Relaxed structures: FeCo2Pt3

Films of FeCo2Pt3 with (010) faces were cut to different thicknesses. Each has the bulk's composition, and bare surfaces. Indices refer to the conventional cell of the ordered crystal (C2/m). On the tetragonal axes of the simpler crystal in which Fe and Co aren't told apart, (010) is of the type {110}. The in-plane lattice was held at the bulk's, and all atoms relaxed.

The (010) surface of FeCo2Pt3 (C2/m), 3.8 Å film, spin-polarized, relaxed in PBE (VASP):
12
Lattice="5.3548 -0.0001 0 -2.5049 8.0268 0 0 0 14.9099" pbc="T T F"
Pt 1.377 1.313 6.517
Pt -1.252 4.013 6.503
Pt 1.473 6.714 6.517
Fe 1.425 4.013 6.629
Co 4.046 1.348 6.68
Co -1.196 6.679 6.68
Co 0.057 2.665 8.23
Co 2.793 5.361 8.23
Fe 2.677 0 8.281
Pt 0 0 8.407
Pt 2.725 2.701 8.393
Pt 0.125 5.326 8.393

The (010) surface of FeCo2Pt3 (C2/m), 5.7 Å film, spin-polarized, relaxed in PBE (VASP):
18
Lattice="5.3548 -0.0001 0 -2.5049 8.0268 0 0 0 16.8199" pbc="T T F"
Pt 1.398 1.315 6.521
Pt -1.252 4.013 6.517
Pt 1.452 6.711 6.521
Co 4.073 1.356 6.569
Fe 1.425 4.013 6.573
Co -1.223 6.671 6.569
Pt 0 0 8.41
Fe 2.677 0 8.41
Co 0.061 2.65 8.41
Pt 2.741 2.688 8.41
Pt 0.109 5.339 8.41
Co 2.789 5.377 8.41
Fe 1.425 4.013 10.247
Pt 1.398 1.315 10.299
Co 4.073 1.356 10.251
Pt -1.252 4.013 10.303
Co -1.223 6.671 10.251
Pt 1.452 6.711 10.299

The (010) surface of FeCo2Pt3 (C2/m), 7.6 Å film, spin-polarized, relaxed in PBE (VASP):
24
Lattice="5.3548 -0.0001 0 -2.5049 8.0268 0 0 0 18.7298" pbc="T T F"
Pt 1.423 1.288 6.53
Pt -1.252 4.013 6.515
Pt 1.427 6.739 6.53
Co 4.092 1.362 6.607
Fe 1.425 4.013 6.608
Co -1.242 6.664 6.607
Co 0.079 2.673 8.288
Co 2.771 5.354 8.288
Pt 0 0 8.422
Fe 2.677 0 8.386
Pt 2.757 2.668 8.414
Pt 0.093 5.358 8.414
Pt 1.345 1.345 10.316
Pt -1.252 4.013 10.307
Fe 1.425 4.013 10.344
Pt 1.505 6.682 10.316
Co 4.024 1.34 10.442
Co -1.174 6.686 10.442
Fe 2.677 0 12.122
Co 0.01 2.651 12.123
Co 2.84 5.376 12.123
Pt 0 0 12.215
Pt 2.68 2.726 12.2
Pt 0.17 5.301 12.2
